Relaxed structures: ReRu3

One point defect at a time was put into ReRu3: Ru vacancy; Re-on-Ru antisite; Re vacancy. The perfect cell has 24 atoms. Its lattice was held, and the atoms relaxed.

A neutral Ru vacancy in ReRu3 (P63/mmc), 24-atom cell, relaxed in PBEsol (VASP):
23
Lattice="2.7069 -4.6885 -4.2825 -5.4138 0 -4.2825 2.7069 4.6885 -4.2825" pbc="T T T"
Ru -0.001 -1.574 -9.627
Ru -1.363 0.786 -9.645
Ru -2.671 -3.14 -7.472
Re -0.025 -3.146 -7.485
Ru -1.35 -0.788 -7.502
Ru 4.057 -0.775 -7.486
Ru 1.359 -0.744 -7.517
Ru 0.03 1.543 -7.518
Re -2.715 1.558 -7.494
Re 2.676 1.551 -7.503
Ru -1.355 3.942 -7.471
Ru 0 -1.568 -5.36
Re 2.689 -1.573 -5.353
Ru -4.05 0.78 -5.361
Re -0.007 3.126 -5.359
Ru 2.727 3.113 -5.356
Ru 1.349 -3.904 -5.346
Re -2.71 -1.57 -5.347
Ru -1.354 0.805 -5.35
Ru 1.358 0.791 -5.346
Ru -1.362 -0.786 -3.212
Ru 1.359 -0.778 -3.217
Ru 0.005 1.566 -3.206

A neutral Re-on-Ru antisite in ReRu3 (P63/mmc), 24-atom cell, relaxed in PBEsol (VASP):
24
Lattice="2.7069 -4.6885 -4.2825 -5.4138 0 -4.2825 2.7069 4.6885 -4.2825" pbc="T T T"
Ru -0.014 -1.569 -9.641
Ru -1.366 0.773 -9.63
Re 1.358 0.784 -9.636
Ru -2.705 -3.118 -7.498
Re 0.004 -3.123 -7.496
Ru -1.358 -0.782 -7.496
Ru 1.361 -0.784 -7.49
Ru 4.057 -0.785 -7.493
Re -2.705 1.564 -7.494
Ru 0 1.572 -7.492
Re 2.711 1.565 -7.492
Ru -1.346 3.903 -7.497
Ru 1.352 -3.916 -5.358
Re -2.699 -1.56 -5.358
Re 2.712 -1.56 -5.353
Ru -4.057 0.782 -5.35
Ru -1.36 0.775 -5.352
Ru 1.355 0.784 -5.356
Ru 2.698 3.123 -5.354
Ru -0.008 -1.56 -5.348
Re 0.006 3.132 -5.348
Ru -1.357 -0.783 -3.212
Ru 1.359 -0.784 -3.213
Ru 0.001 1.569 -3.211

A neutral Re vacancy in ReRu3 (P63/mmc), 24-atom cell, relaxed in PBEsol (VASP):
{"group": "R32", "cell": {"a": 9.377, "c": 12.847}, "sites": [["Re", "6c", 0, 0, 0.3344], ["Re", "9e", 0, 0.6651, 0.5], ["Ru", "9d", 0, 0.498, 0], ["Ru", "9e", 0, 0.165, 0.5], ["Ru", "18f", 0.0016, 0.1628, 0.1653], ["Ru", "18f", 0.0022, 0.5004, 0.3348]]}
